Relaxed structures: MnNi3

In MnNi3, a fraction x of the Mn atoms was replaced by Sn. Every composition used one cell of 8 atoms with 2 of these sites, and the atoms and the lattice relaxed.

MnNi3 (Pm-3m), spin-polarized, relaxed in r2SCAN (VASP):
{"group": "Pm-3m", "cell": {"a": 3.55}, "sites": [["Mn", "1a", 0, 0, 0], ["Ni", "3c", 0, 0.5, 0.5]]}

MnNi3 (Pm-3m), spin-polarized, relaxed in OFR2 (VASP):
{"group": "Pm-3m", "cell": {"a": 3.519}, "sites": [["Mn", "1a", 0, 0, 0], ["Ni", "3c", 0, 0.5, 0.5]]}

MnSnNi6 (Fm-3m), spin-polarized, relaxed in PBEsol (VASP):
{"group": "Fm-3m", "cell": {"a": 7.199}, "sites": [["Mn", "4b", 0, 0, 0.5], ["Ni", "24d", 0, 0.25, 0.25], ["Sn", "4a", 0, 0, 0]]}

MnSnNi6 (Fm-3m), spin-polarized, relaxed in OFR2 (VASP):
{"group": "Fm-3m", "cell": {"a": 7.212}, "sites": [["Mn", "4b", 0, 0, 0.5], ["Ni", "24d", 0, 0.25, 0.25], ["Sn", "4a", 0, 0, 0]]}
